Relaxed structures: Sc2InN3

In Sc2InN3, every Sc atom was replaced by Al, Ga or Y. Each began in the structure of Sc2InN3, and the atoms and the lattice relaxed within its symmetry.

Al2InN3 (I4/mmm), unstable to distortion according to a learned potential, relaxed in PBEsol (VASP):
{"group": "I4/mmm", "cell": {"a": 3.05, "c": 12.84}, "sites": [["Al", "4e", 0, 0, 0.3276], ["In", "2a", 0, 0, 0], ["N", "2b", 0, 0, 0.5], ["N", "4e", 0, 0, 0.1755]]}

Ga2InN3 (I4/mmm), unstable to distortion according to a learned potential, relaxed in PBEsol (VASP):
{"group": "I4/mmm", "cell": {"a": 3.119, "c": 13.091}, "sites": [["Ga", "4e", 0, 0, 0.3281], ["In", "2a", 0, 0, 0], ["N", "2b", 0, 0, 0.5], ["N", "4e", 0, 0, 0.1739]]}

Al2InN3 (I4/mmm), held on the lattice of Sc2InN3, relaxed in PBEsol (VASP):
{"group": "I4/mmm", "cell": {"a": 3.202, "c": 13.683}, "sites": [["Al", "4e", 0, 0, 0.3233], ["In", "2a", 0, 0, 0], ["N", "2b", 0, 0, 0.5], ["N", "4e", 0, 0, 0.1772]]}
